Relaxed structures: YScRhNi

In YScRhNi, one Sc atom in 8 was replaced by Ti, Zr or Nb. All runs used one cell of 32 atoms, in which the atoms and the lattice relaxed.

Ti substituting for Sc in YScRhNi (F-43m), 1 in 8, relaxed in r2SCAN:
{"group": "F-43m", "cell": {"a": 13.155}, "sites": [["Ni", "16e", 0.1239, 0.1239, 0.1239], ["Ni", "16e", 0.1315, 0.1315, 0.6315], ["Rh", "16e", 0.1247, 0.1247, 0.3753], ["Rh", "16e", 0.129, 0.129, 0.871], ["Sc", "4c", 0.25, 0.25, 0.25], ["Sc", "24f", 0, 0, 0.2499], ["Ti", "4d", 0.25, 0.25, 0.75], ["Y", "4a", 0, 0, 0], ["Y", "4b", 0, 0, 0.5], ["Y", "24g", 0.0004, 0.25, 0.25]]}

Zr substituting for Sc in YScRhNi (F-43m), 1 in 8, relaxed in r2SCAN:
{"group": "F-43m", "cell": {"a": 13.202}, "sites": [["Ni", "16e", 0.1238, 0.1238, 0.1238], ["Ni", "16e", 0.1276, 0.1276, 0.6276], ["Rh", "16e", 0.1246, 0.1246, 0.3754], ["Rh", "16e", 0.1269, 0.1269, 0.8731], ["Sc", "4c", 0.25, 0.25, 0.25], ["Sc", "24f", 0, 0, 0.2501], ["Y", "4a", 0, 0, 0], ["Y", "4b", 0, 0, 0.5], ["Y", "24g", 0.0022, 0.25, 0.25], ["Zr", "4d", 0.25, 0.25, 0.75]]}

Nb substituting for Sc in YScRhNi (F-43m), 1 in 8, relaxed in r2SCAN:
{"group": "F-43m", "cell": {"a": 13.181}, "sites": [["Nb", "4d", 0.25, 0.25, 0.75], ["Ni", "16e", 0.123, 0.123, 0.123], ["Ni", "16e", 0.1333, 0.1333, 0.6333], ["Rh", "16e", 0.1243, 0.1243, 0.3757], ["Rh", "16e", 0.1299, 0.1299, 0.8701], ["Sc", "4c", 0.25, 0.25, 0.25], ["Sc", "24f", 0, 0, 0.2499], ["Y", "4a", 0, 0, 0], ["Y", "4b", 0, 0, 0.5], ["Y", "24g", 0.0024, 0.25, 0.25]]}
